Relaxed structures: TiV6Mo5

The outermost plane of V on both faces of a (010) film of TiV6Mo5 was replaced by Mn, Ta or W. The film has 24 atoms in its cell. They relaxed, at the in-plane lattice that an earlier step gave it.

A (010) film of TiV6Mo5, about 13 Å thick ({110} on the underlying cubic axes), relaxed in PBEsol:
24
Lattice="6.0814 0 0 0 4.2976 0 0 0 23.8181" pbc="T T F"
Mo 3.041 0 6.556
V 1.572 2.149 6.624
V 4.51 2.149 6.624
Mo 0 0 6.661
V 1.538 0 8.687
V 4.544 0 8.687
Ti 0 2.149 8.681
Mo 3.041 2.149 8.672
Mo 0 0 10.821
Mo 3.041 0 10.832
V 1.533 2.149 10.871
V 4.549 2.149 10.871
V 1.533 0 12.947
V 4.549 0 12.947
Mo 0 2.149 12.997
Mo 3.041 2.149 12.986
Ti 0 0 15.137
Mo 3.041 0 15.146
V 1.538 2.149 15.131
V 4.544 2.149 15.131
V 1.572 0 17.194
V 4.51 0 17.194
Mo 0 2.149 17.157
Mo 3.041 2.149 17.263

A (010) film of TiV6Mo5, about 13 Å thick ({110} on the underlying cubic axes), relaxed in r2SCAN:
24
Lattice="6.0814 0 0 0 4.2976 0 0 0 23.8181" pbc="T T F"
Mo 3.041 0 6.461
V 1.57 2.149 6.531
V 4.512 2.149 6.531
Mo 0 0 6.579
V 1.543 0 8.637
V 4.539 0 8.637
Ti 0 2.149 8.633
Mo 3.041 2.149 8.613
Mo 0 0 10.797
Mo 3.041 0 10.811
V 1.536 2.149 10.854
V 4.546 2.149 10.854
V 1.536 0 12.964
V 4.546 0 12.964
Mo 0 2.149 13.021
Mo 3.041 2.149 13.007
Ti 0 0 15.185
Mo 3.041 0 15.205
V 1.543 2.149 15.181
V 4.539 2.149 15.181
Mo 0 2.149 17.239
V 1.57 0 17.287
V 4.512 0 17.287
Mo 3.041 2.149 17.358

A (010) film of TiV6Mo5, about 13 Å thick ({110} on the underlying cubic axes), with Mn for the outermost V, spin-polarized, relaxed in PBEsol:
24
Lattice="6.0814 0 0 0 4.2976 0 0 0 23.7085" pbc="T T F"
Mo 0 0 6.602
Mo 3.041 0 6.572
Mn 1.512 2.149 6.693
Mn 4.569 2.149 6.693
V 1.546 0 8.621
V 4.536 0 8.621
Ti 0 2.149 8.572
Mo 3.041 2.149 8.594
Mo 0 0 10.756
Mo 3.041 0 10.764
V 1.526 2.149 10.809
V 4.556 2.149 10.809
V 1.526 0 12.899
V 4.556 0 12.899
Mo 3.041 2.149 12.944
Mo 0 2.149 12.953
Ti 0 0 15.136
Mo 3.041 0 15.115
V 1.546 2.149 15.088
V 4.536 2.149 15.088
Mn 1.512 0 17.016
Mn 4.569 0 17.016
Mo 0 2.149 17.106
Mo 3.041 2.149 17.136

A (010) film of TiV6Mo5, about 13 Å thick ({110} on the underlying cubic axes), with Mn for the outermost V, spin-polarized, relaxed in r2SCAN (doubtful):
24
Lattice="6.0814 0 0 0 4.2976 0 0 0 23.7085" pbc="T T F"
Mo 3.041 0 6.37
Mn 1.568 2.149 6.446
Mn 4.513 2.149 6.446
Mo 0 0 6.488
V 1.548 0 8.551
V 4.533 0 8.551
Ti 0 2.149 8.567
Mo 3.041 2.149 8.579
Mo 0 0 10.731
Mo 3.041 0 10.755
V 1.532 2.149 10.789
V 4.55 2.149 10.789
V 1.532 0 12.92
V 4.55 0 12.92
Mo 0 2.149 12.977
Mo 3.041 2.149 12.954
Ti 0 0 15.141
Mo 3.041 0 15.13
V 1.548 2.149 15.158
V 4.533 2.149 15.158
Mo 0 2.149 17.221
Mn 1.568 0 17.263
Mn 4.513 0 17.263
Mo 3.041 2.149 17.338

A (010) film of TiV6Mo5, about 13 Å thick ({110} on the underlying cubic axes), with Ta for the outermost V, relaxed in PBEsol:
24
Lattice="6.0814 0 0 0 4.2976 0 0 0 23.7085" pbc="T T F"
Mo 3.041 0 6.418
Ta 1.535 2.149 6.355
Ta 4.546 2.149 6.355
Mo 0 0 6.535
V 1.543 0 8.623
V 4.539 0 8.623
Mo 3.041 2.149 8.621
Ti 0 2.149 8.661
Mo 0 0 10.763
Mo 3.041 0 10.771
V 1.533 2.149 10.816
V 4.549 2.149 10.816
V 1.533 0 12.892
V 4.549 0 12.892
Mo 0 2.149 12.946
Mo 3.041 2.149 12.937
Ti 0 0 15.047
Mo 3.041 0 15.088
V 1.543 2.149 15.086
V 4.539 2.149 15.086
Mo 0 2.149 17.174
Mo 3.041 2.149 17.29
Ta 1.535 0 17.353
Ta 4.546 0 17.353

A (010) film of TiV6Mo5, about 13 Å thick ({110} on the underlying cubic axes), with Ta for the outermost V, relaxed in r2SCAN:
24
Lattice="6.0814 0 0 0 4.2976 0 0 0 23.7085" pbc="T T F"
Mo 3.041 0 6.316
Ta 1.535 2.149 6.263
Ta 4.547 2.149 6.263
Mo 0 0 6.442
V 1.548 0 8.572
V 4.534 0 8.572
Ti 0 2.149 8.609
Mo 3.041 2.149 8.563
Mo 0 0 10.738
Mo 3.041 0 10.749
V 1.535 2.149 10.799
V 4.547 2.149 10.799
V 1.535 0 12.91
V 4.547 0 12.91
Mo 0 2.149 12.971
Mo 3.041 2.149 12.959
Ti 0 0 15.099
Mo 3.041 0 15.145
V 1.548 2.149 15.137
V 4.534 2.149 15.137
Mo 0 2.149 17.267
Ta 1.535 0 17.446
Ta 4.547 0 17.446
Mo 3.041 2.149 17.393

A (010) film of TiV6Mo5, about 13 Å thick ({110} on the underlying cubic axes), with W for the outermost V, relaxed in PBEsol:
24
Lattice="6.0814 0 0 0 4.2976 0 0 0 23.7085" pbc="T T F"
Mo 3.041 0 6.436
Mo 0 0 6.5
W 1.527 2.149 6.451
W 4.555 2.149 6.451
V 1.543 0 8.616
V 4.538 0 8.616
Ti 0 2.149 8.641
Mo 3.041 2.149 8.608
Mo 0 0 10.764
Mo 3.041 0 10.768
V 1.532 2.149 10.814
V 4.549 2.149 10.814
V 1.532 0 12.894
V 4.549 0 12.894
Mo 0 2.149 12.945
Mo 3.041 2.149 12.94
Ti 0 0 15.068
Mo 3.041 0 15.1
V 1.543 2.149 15.092
V 4.538 2.149 15.092
Mo 0 2.149 17.208
W 1.527 0 17.257
W 4.555 0 17.257
Mo 3.041 2.149 17.273

A (010) film of TiV6Mo5, about 13 Å thick ({110} on the underlying cubic axes), with W for the outermost V, relaxed in r2SCAN:
24
Lattice="6.0814 0 0 0 4.2976 0 0 0 23.7085" pbc="T T F"
Mo 0 0 6.427
Mo 3.041 0 6.355
W 1.528 2.149 6.373
W 4.553 2.149 6.373
V 1.547 0 8.571
V 4.535 0 8.571
Ti 0 2.149 8.595
Mo 3.041 2.149 8.558
Mo 0 0 10.745
Mo 3.041 0 10.751
V 1.534 2.149 10.799
V 4.548 2.149 10.799
V 1.534 0 12.91
V 4.548 0 12.91
Mo 0 2.149 12.964
Mo 3.041 2.149 12.958
Ti 0 0 15.113
V 1.547 2.149 15.137
V 4.535 2.149 15.137
Mo 3.041 0 15.15
W 1.528 0 17.335
W 4.553 0 17.335
Mo 0 2.149 17.281
Mo 3.041 2.149 17.354
